Relaxed structures: NbWMo2Ru2Al2

The amount of Zn in NbWMo2Ru2Al2 was varied, by putting it in place of one Al atom (site 1 of 2) in cells of 32 and 16 atoms. In each cell the atoms and the lattice relaxed.

NbWMo2Ru2Al2 (P-4m2), relaxed in PBEsol (GPAW):
{"group": "P-4m2", "cell": {"a": 4.37, "c": 6.199}, "sites": [["Al", "1a", 0, 0, 0], ["Al", "1c", 0.5, 0.5, 0.5], ["Mo", "2g", 0, 0.5, 0.2452], ["Nb", "1d", 0, 0, 0.5], ["Ru", "2g", 0, 0.5, 0.7515], ["W", "1b", 0.5, 0.5, 0]]}

Zn substituting for Al (site 1 of 2) in NbWMo2Ru2Al2 (P-4m2), 12.5% Zn, relaxed in PBEsol (GPAW):
{"group": "I-4m2", "cell": {"a": 8.743, "c": 12.375}, "sites": [["Al", "2b", 0, 0, 0.5], ["Al", "4f", 0, 0.5, 0.0007], ["Al", "8h", 0.2495, 0.2505, 0.25], ["Mo", "8i", 0, 0.2494, 0.1223], ["Mo", "8i", 0, 0.2502, 0.6228], ["Nb", "2c", 0, 0.5, 0.25], ["Nb", "2d", 0, 0.5, 0.75], ["Nb", "4e", 0, 0, 0.2496], ["Ru", "8i", 0, 0.2504, 0.3754], ["Ru", "8i", 0, 0.2517, 0.8752], ["W", "8g", 0.2495, 0.2495, 0], ["Zn", "2a", 0, 0, 0]]}

Zn substituting for Al (site 1 of 2) in NbWMo2Ru2Al2 (P-4m2), 25% Zn, relaxed in PBEsol (GPAW):
{"group": "I-42m", "cell": {"a": 6.183, "c": 12.361}, "sites": [["Al", "2b", 0, 0, 0.5], ["Al", "4d", 0, 0.5, 0.25], ["Mo", "8i", 0.2496, 0.2496, 0.1223], ["Nb", "4e", 0, 0, 0.2489], ["Ru", "8i", 0.248, 0.248, 0.3747], ["W", "4c", 0, 0.5, 0], ["Zn", "2a", 0, 0, 0]]}
